Relaxed structures: NiPbF6

In NiPbF6, every F atom was replaced by H, Cl or Br. Each began in the structure of NiPbF6, and the atoms and the lattice relaxed within its symmetry.

NiPbF6 (R-3), spin-polarized, relaxed in r2SCAN (VASP) (doubtful):
{"group": "R-3", "cell": {"a": 5.081, "c": 14.227}, "sites": [["F", "18f", 0.009, 0.6887, 0.5812], ["Ni", "3b", 0, 0, 0.5], ["Pb", "3a", 0, 0, 0]]}

NiPbF6 (R-3), spin-polarized, relaxed in PBEsol (VASP):
{"group": "R-3", "cell": {"a": 5.134, "c": 14.151}, "sites": [["F", "18f", 0.0116, 0.3145, 0.5799], ["Ni", "3b", 0, 0, 0.5], ["Pb", "3a", 0, 0, 0]]}

NiPbF6 (R-3), spin-polarized, relaxed in HSE06 (VASP):
{"group": "R-3", "cell": {"a": 5.305, "c": 14.13}, "sites": [["F", "18f", 0.0066, 0.625, 0.2488], ["Ni", "3b", 0, 0, 0.5], ["Pb", "3a", 0, 0, 0]]}

NiPbF6 (R-3), spin-polarized, relaxed in optB88-vdW (SIESTA):
{"group": "R-3", "cell": {"a": 5.076, "c": 14.43}, "sites": [["F", "18f", 0.011, 0.6512, 0.0879], ["Ni", "3b", 0, 0, 0.5], ["Pb", "3a", 0, 0, 0]]}

NiPbH6 (R-3m), unstable to distortion according to a learned potential, relaxed in PBEsol (VASP):
{"group": "R-3m", "cell": {"a": 4.557, "c": 11.599}, "sites": [["H", "18h", 0.0135, 0.5068, 0.0965], ["Ni", "3b", 0, 0, 0.5], ["Pb", "3a", 0, 0, 0]]}

NiPbH6 (R-3m), unstable to distortion according to a learned potential, relaxed in optB88-vdW (SIESTA):
{"group": "R-3m", "cell": {"a": 4.636, "c": 11.99}, "sites": [["H", "18h", 0.0193, 0.5096, 0.0977], ["Ni", "3b", 0, 0, 0.5], ["Pb", "3a", 0, 0, 0]]}

NiPbCl6 (R-3), relaxed in PBEsol (VASP):
{"group": "R-3", "cell": {"a": 6.081, "c": 17.356}, "sites": [["Cl", "18f", 0.0127, 0.615, 0.0932], ["Ni", "3b", 0, 0, 0.5], ["Pb", "3a", 0, 0, 0]]}

NiPbCl6 (R-3), relaxed in HSE06 (VASP):
{"group": "R-3", "cell": {"a": 6.298, "c": 17.427}, "sites": [["Cl", "18f", 0.028, 0.4, 0.0936], ["Ni", "3b", 0, 0, 0.5], ["Pb", "3a", 0, 0, 0]]}

NiPbCl6 (R-3), relaxed in optB88-vdW (SIESTA):
{"group": "R-3", "cell": {"a": 6.193, "c": 17.497}, "sites": [["Cl", "18f", 0.0051, 0.4019, 0.0926], ["Ni", "3b", 0, 0, 0.5], ["Pb", "3a", 0, 0, 0]]}

NiPbBr6 (R-3), relaxed in PBEsol (VASP):
{"group": "R-3", "cell": {"a": 6.371, "c": 18.542}, "sites": [["Br", "18f", 0.0043, 0.3909, 0.0929], ["Ni", "3b", 0, 0, 0.5], ["Pb", "3a", 0, 0, 0]]}

NiPbBr6 (R-3), relaxed in HSE06 (VASP):
{"group": "R-3", "cell": {"a": 6.639, "c": 18.51}, "sites": [["Br", "18f", 0.0224, 0.6285, 0.0928], ["Ni", "3b", 0, 0, 0.5], ["Pb", "3a", 0, 0, 0]]}

NiPbBr6 (R-3), relaxed in optB88-vdW (SIESTA):
{"group": "R-3", "cell": {"a": 6.534, "c": 18.727}, "sites": [["Br", "18f", 0.0007, 0.6085, 0.0922], ["Ni", "3b", 0, 0, 0.5], ["Pb", "3a", 0, 0, 0]]}
